Relaxed structures: WMoRuCo5

A uniaxial stress strained WMoRuCo5 along [010]. Positive strain is tensile. Indices refer to the conventional cell of the ordered crystal (C2). The atoms and the rest of the lattice relaxed, so that the only stress is the imposed one.

WMoRuCo5 (C2), relaxed in HSE06:
{"group": "C2", "cell": {"a": 9.601, "b": 8.885, "c": 6.525, "beta": 96.45}, "sites": [["Co", "2b", 0, 0.6595, 0.5], ["Co", "4c", 0.0816, 0.082, 0.1627], ["Co", "4c", 0.0821, 0.4229, 0.6642], ["Co", "4c", 0.0843, 0.9227, 0.6693], ["Co", "4c", 0.0851, 0.5823, 0.1696], ["Co", "4c", 0.1664, 0.1596, 0.8335], ["Co", "4c", 0.2482, 0.5822, 0.4961], ["Co", "4c", 0.2488, 0.9231, 0.9982], ["Mo", "2a", 0, 0.3324, 0], ["Mo", "4c", 0.1668, 0.6606, 0.8331], ["Ru", "2a", 0, 0.8369, 0], ["Ru", "4c", 0.1668, 0.3378, 0.3318], ["W", "2b", 0, 0.1612, 0.5], ["W", "4c", 0.1669, 0.8317, 0.3335]]}

WMoRuCo5 (C2), -0.8% uniaxial strain along [010], relaxed in r2SCAN:
{"group": "C2", "cell": {"a": 9.695, "b": 8.833, "c": 6.586, "beta": 96.49}, "sites": [["Co", "2b", 0, 0.6613, 0.5], ["Co", "4c", 0.0809, 0.0818, 0.1613], ["Co", "4c", 0.0825, 0.421, 0.6652], ["Co", "4c", 0.084, 0.921, 0.6682], ["Co", "4c", 0.0858, 0.582, 0.1715], ["Co", "4c", 0.1666, 0.1614, 0.8331], ["Co", "4c", 0.2475, 0.5818, 0.4951], ["Co", "4c", 0.2493, 0.9212, 0.9988], ["Mo", "2a", 0, 0.3323, 0], ["Mo", "4c", 0.1668, 0.6611, 0.8335], ["Ru", "2a", 0, 0.839, 0], ["Ru", "4c", 0.1668, 0.3396, 0.3324], ["W", "2b", 0, 0.1614, 0.5], ["W", "4c", 0.1667, 0.832, 0.3334]]}

WMoRuCo5 (C2), -0.8% uniaxial strain along [010], relaxed in PBEsol:
{"group": "C2", "cell": {"a": 9.666, "b": 8.801, "c": 6.568, "beta": 96.46}, "sites": [["Co", "2b", 0, 0.6613, 0.5], ["Co", "4c", 0.081, 0.082, 0.1614], ["Co", "4c", 0.0825, 0.4207, 0.6652], ["Co", "4c", 0.0841, 0.9206, 0.6684], ["Co", "4c", 0.0856, 0.582, 0.171], ["Co", "4c", 0.1666, 0.1615, 0.8333], ["Co", "4c", 0.2475, 0.582, 0.4955], ["Co", "4c", 0.2493, 0.9208, 0.9987], ["Mo", "2a", 0, 0.3325, 0], ["Mo", "4c", 0.1668, 0.6613, 0.8334], ["Ru", "2a", 0, 0.8391, 0], ["Ru", "4c", 0.1667, 0.3397, 0.3323], ["W", "2b", 0, 0.1616, 0.5], ["W", "4c", 0.1667, 0.8321, 0.3334]]}

WMoRuCo5 (C2), -0.8% uniaxial strain along [010], relaxed in HSE06:
{"group": "C2", "cell": {"a": 9.619, "b": 8.814, "c": 6.539, "beta": 96.41}, "sites": [["Co", "2b", 0, 0.6596, 0.5], ["Co", "4c", 0.0816, 0.0822, 0.1629], ["Co", "4c", 0.0821, 0.4225, 0.6642], ["Co", "4c", 0.0843, 0.9222, 0.6694], ["Co", "4c", 0.0851, 0.5825, 0.1695], ["Co", "4c", 0.1663, 0.1596, 0.8335], ["Co", "4c", 0.2483, 0.5824, 0.4963], ["Co", "4c", 0.2487, 0.9226, 0.9982], ["Mo", "2a", 0, 0.3325, 0], ["Mo", "4c", 0.1667, 0.6607, 0.8332], ["Ru", "2a", 0, 0.8372, 0], ["Ru", "4c", 0.1669, 0.3381, 0.3318], ["W", "2b", 0, 0.1612, 0.5], ["W", "4c", 0.1669, 0.8319, 0.3335]]}

WMoRuCo5 (C2), -1.6% uniaxial strain along [010], relaxed in r2SCAN:
{"group": "C2", "cell": {"a": 9.713, "b": 8.761, "c": 6.601, "beta": 96.42}, "sites": [["Co", "2b", 0, 0.6613, 0.5], ["Co", "4c", 0.0808, 0.0821, 0.1612], ["Co", "4c", 0.0825, 0.4206, 0.6651], ["Co", "4c", 0.084, 0.9206, 0.6683], ["Co", "4c", 0.0859, 0.5822, 0.1715], ["Co", "4c", 0.1666, 0.1614, 0.8331], ["Co", "4c", 0.2475, 0.5821, 0.4951], ["Co", "4c", 0.2493, 0.9208, 0.9987], ["Mo", "2a", 0, 0.3327, 0], ["Mo", "4c", 0.1668, 0.6609, 0.8335], ["Ru", "2a", 0, 0.8392, 0], ["Ru", "4c", 0.1668, 0.3397, 0.3324], ["W", "2b", 0, 0.1612, 0.5], ["W", "4c", 0.1667, 0.8324, 0.3334]]}

WMoRuCo5 (C2), -1.6% uniaxial strain along [010], relaxed in PBEsol:
{"group": "C2", "cell": {"a": 9.684, "b": 8.73, "c": 6.583, "beta": 96.39}, "sites": [["Co", "2b", 0, 0.6613, 0.5], ["Co", "4c", 0.081, 0.0823, 0.1613], ["Co", "4c", 0.0824, 0.4203, 0.6651], ["Co", "4c", 0.0841, 0.9201, 0.6686], ["Co", "4c", 0.0856, 0.5823, 0.1711], ["Co", "4c", 0.1666, 0.1615, 0.8333], ["Co", "4c", 0.2475, 0.5822, 0.4954], ["Co", "4c", 0.2493, 0.9204, 0.9986], ["Mo", "2a", 0, 0.3329, 0], ["Mo", "4c", 0.1669, 0.6611, 0.8335], ["Ru", "2a", 0, 0.8393, 0], ["Ru", "4c", 0.1667, 0.3398, 0.3324], ["W", "2b", 0, 0.1613, 0.5], ["W", "4c", 0.1667, 0.8326, 0.3334]]}

WMoRuCo5 (C2), -1.6% uniaxial strain along [010], relaxed in HSE06:
{"group": "C2", "cell": {"a": 9.637, "b": 8.743, "c": 6.554, "beta": 96.35}, "sites": [["Co", "2b", 0, 0.6596, 0.5], ["Co", "4c", 0.0817, 0.0824, 0.1629], ["Co", "4c", 0.082, 0.4221, 0.6641], ["Co", "4c", 0.0844, 0.9217, 0.6695], ["Co", "4c", 0.085, 0.5826, 0.1694], ["Co", "4c", 0.1663, 0.1597, 0.8335], ["Co", "4c", 0.2483, 0.5825, 0.4963], ["Co", "4c", 0.2487, 0.9222, 0.9981], ["Mo", "2a", 0, 0.3326, 0], ["Mo", "4c", 0.1668, 0.6608, 0.8332], ["Ru", "2a", 0, 0.8375, 0], ["Ru", "4c", 0.1669, 0.3384, 0.3318], ["W", "2b", 0, 0.1612, 0.5], ["W", "4c", 0.1669, 0.8321, 0.3335]]}

WMoRuCo5 (C2), -2.4% uniaxial strain along [010], relaxed in r2SCAN:
{"group": "C2", "cell": {"a": 9.732, "b": 8.69, "c": 6.617, "beta": 96.34}, "sites": [["Co", "2b", 0, 0.6612, 0.5], ["Co", "4c", 0.0807, 0.0824, 0.1611], ["Co", "4c", 0.0824, 0.4202, 0.665], ["Co", "4c", 0.0841, 0.9201, 0.6685], ["Co", "4c", 0.0859, 0.5824, 0.1716], ["Co", "4c", 0.1666, 0.1613, 0.833], ["Co", "4c", 0.2474, 0.5824, 0.495], ["Co", "4c", 0.2492, 0.9203, 0.9986], ["Mo", "2a", 0, 0.3331, 0], ["Mo", "4c", 0.1668, 0.6608, 0.8335], ["Ru", "2a", 0, 0.8393, 0], ["Ru", "4c", 0.1668, 0.3399, 0.3325], ["W", "2b", 0, 0.161, 0.5], ["W", "4c", 0.1667, 0.8329, 0.3334]]}

WMoRuCo5 (C2), -2.4% uniaxial strain along [010], relaxed in PBEsol:
{"group": "C2", "cell": {"a": 9.703, "b": 8.659, "c": 6.599, "beta": 96.3}, "sites": [["Co", "2b", 0, 0.6612, 0.5], ["Co", "4c", 0.0809, 0.0826, 0.1612], ["Co", "4c", 0.0824, 0.4199, 0.6651], ["Co", "4c", 0.0842, 0.9197, 0.6687], ["Co", "4c", 0.0856, 0.5825, 0.1711], ["Co", "4c", 0.1666, 0.1614, 0.8332], ["Co", "4c", 0.2474, 0.5825, 0.4954], ["Co", "4c", 0.2492, 0.9199, 0.9984], ["Mo", "2a", 0, 0.3333, 0], ["Mo", "4c", 0.1669, 0.6609, 0.8335], ["Ru", "2a", 0, 0.8394, 0], ["Ru", "4c", 0.1667, 0.34, 0.3324], ["W", "2b", 0, 0.1611, 0.5], ["W", "4c", 0.1666, 0.8331, 0.3334]]}

WMoRuCo5 (C2), -2.4% uniaxial strain along [010], relaxed in HSE06:
{"group": "C2", "cell": {"a": 9.656, "b": 8.671, "c": 6.569, "beta": 96.28}, "sites": [["Co", "2b", 0, 0.6596, 0.5], ["Co", "4c", 0.0816, 0.0827, 0.1628], ["Co", "4c", 0.082, 0.4216, 0.664], ["Co", "4c", 0.0845, 0.9213, 0.6696], ["Co", "4c", 0.085, 0.5827, 0.1694], ["Co", "4c", 0.1664, 0.1597, 0.8335], ["Co", "4c", 0.2483, 0.5827, 0.4964], ["Co", "4c", 0.2487, 0.9217, 0.9979], ["Mo", "2a", 0, 0.3328, 0], ["Mo", "4c", 0.1668, 0.6608, 0.8333], ["Ru", "2a", 0, 0.8378, 0], ["Ru", "4c", 0.1669, 0.3387, 0.3318], ["W", "2b", 0, 0.1611, 0.5], ["W", "4c", 0.1669, 0.8324, 0.3334]]}

WMoRuCo5 (C2), -2.4% uniaxial strain along [010], other dimensions held, relaxed in r2SCAN:
{"group": "C2", "cell": {"a": 9.676, "b": 8.69, "c": 6.572, "beta": 96.54}, "sites": [["Co", "2b", 0, 0.6612, 0.5], ["Co", "4c", 0.0808, 0.0822, 0.1612], ["Co", "4c", 0.0824, 0.4204, 0.665], ["Co", "4c", 0.0841, 0.9203, 0.6685], ["Co", "4c", 0.0858, 0.5823, 0.1714], ["Co", "4c", 0.1666, 0.1614, 0.8332], ["Co", "4c", 0.2474, 0.5822, 0.4951], ["Co", "4c", 0.2492, 0.9206, 0.9986], ["Mo", "2a", 0, 0.3329, 0], ["Mo", "4c", 0.1668, 0.6609, 0.8335], ["Ru", "2a", 0, 0.8393, 0], ["Ru", "4c", 0.1668, 0.3399, 0.3324], ["W", "2b", 0, 0.1612, 0.5], ["W", "4c", 0.1667, 0.8326, 0.3334]]}

WMoRuCo5 (C2), -2.4% uniaxial strain along [010], other dimensions held, relaxed in PBEsol:
{"group": "C2", "cell": {"a": 9.648, "b": 8.659, "c": 6.553, "beta": 96.51}, "sites": [["Co", "2b", 0, 0.6612, 0.5], ["Co", "4c", 0.081, 0.0824, 0.1613], ["Co", "4c", 0.0824, 0.4201, 0.6651], ["Co", "4c", 0.0842, 0.9199, 0.6688], ["Co", "4c", 0.0856, 0.5824, 0.1709], ["Co", "4c", 0.1666, 0.1615, 0.8333], ["Co", "4c", 0.2475, 0.5824, 0.4955], ["Co", "4c", 0.2492, 0.9202, 0.9985], ["Mo", "2a", 0, 0.3331, 0], ["Mo", "4c", 0.1668, 0.661, 0.8335], ["Ru", "2a", 0, 0.8394, 0], ["Ru", "4c", 0.1667, 0.34, 0.3323], ["W", "2b", 0, 0.1612, 0.5], ["W", "4c", 0.1667, 0.8328, 0.3334]]}

WMoRuCo5 (C2), -2.4% uniaxial strain along [010], other dimensions held, relaxed in HSE06:
{"group": "C2", "cell": {"a": 9.601, "b": 8.671, "c": 6.524, "beta": 96.47}, "sites": [["Co", "2b", 0, 0.6597, 0.5], ["Co", "4c", 0.0816, 0.0825, 0.1626], ["Co", "4c", 0.082, 0.4218, 0.664], ["Co", "4c", 0.0845, 0.9214, 0.6697], ["Co", "4c", 0.085, 0.5826, 0.1695], ["Co", "4c", 0.1664, 0.1598, 0.8336], ["Co", "4c", 0.2482, 0.5825, 0.4962], ["Co", "4c", 0.2487, 0.9219, 0.9979], ["Mo", "2a", 0, 0.3327, 0], ["Mo", "4c", 0.1668, 0.6608, 0.8332], ["Ru", "2a", 0, 0.8378, 0], ["Ru", "4c", 0.1668, 0.3387, 0.3318], ["W", "2b", 0, 0.1612, 0.5], ["W", "4c", 0.1669, 0.8322, 0.3335]]}
